Relaxed structures: TiPdZn2

Films of TiPdZn2 with (110) faces were cut to different thicknesses. Each has the bulk's composition, and bare surfaces. The in-plane lattice was held at the bulk's, and all atoms relaxed.

TiPdZn2 (P4/mmm), relaxed in PBEsol (Quantum ESPRESSO):
{"group": "P4/mmm", "cell": {"a": 3.005, "c": 6.349}, "sites": [["Pd", "1b", 0, 0, 0.5], ["Ti", "1a", 0, 0, 0], ["Zn", "2h", 0.5, 0.5, 0.2664]]}

The (110) surface of TiPdZn2 (P4/mmm), 4.2 Å film, relaxed in PBEsol (Quantum ESPRESSO):
8
Lattice="6.3531 0 0 0 4.2498 0 0 0 15.1176" pbc="T T F"
Zn 1.736 0 6.377
Zn 4.617 0 6.377
Pd 3.177 2.125 6.588
Ti 0 2.125 6.676
Ti 0 0 8.442
Pd 3.177 0 8.53
Zn 1.736 2.125 8.741
Zn 4.617 2.125 8.741

The (110) surface of TiPdZn2 (P4/mmm), 6.4 Å film, relaxed in PBEsol (Quantum ESPRESSO):
12
Lattice="6.3531 0 0 0 4.2498 0 0 0 17.2352" pbc="T T F"
Zn 1.727 0 6.424
Zn 4.626 0 6.424
Pd 3.177 2.125 6.52
Ti 0 2.125 6.714
Ti 0 0 8.618
Pd 3.177 0 8.618
Zn 1.76 2.125 8.618
Zn 4.593 2.125 8.618
Ti 0 2.125 10.521
Pd 3.177 2.125 10.715
Zn 1.727 0 10.811
Zn 4.626 0 10.811

The (110) surface of TiPdZn2 (P4/mmm), 8.5 Å film, relaxed in PBEsol (Quantum ESPRESSO):
16
Lattice="6.3531 0 0 0 4.2498 0 0 0 19.3528" pbc="T T F"
Zn 1.762 0 6.398
Zn 4.591 0 6.398
Ti 0 2.125 6.553
Pd 3.177 2.125 6.606
Ti 0 0 8.449
Pd 3.177 0 8.617
Zn 1.656 2.125 8.665
Zn 4.697 2.125 8.665
Zn 1.656 0 10.687
Zn 4.697 0 10.687
Pd 3.177 2.125 10.735
Ti 0 2.125 10.904
Pd 3.177 0 12.747
Ti 0 0 12.799
Zn 1.762 2.125 12.954
Zn 4.591 2.125 12.954
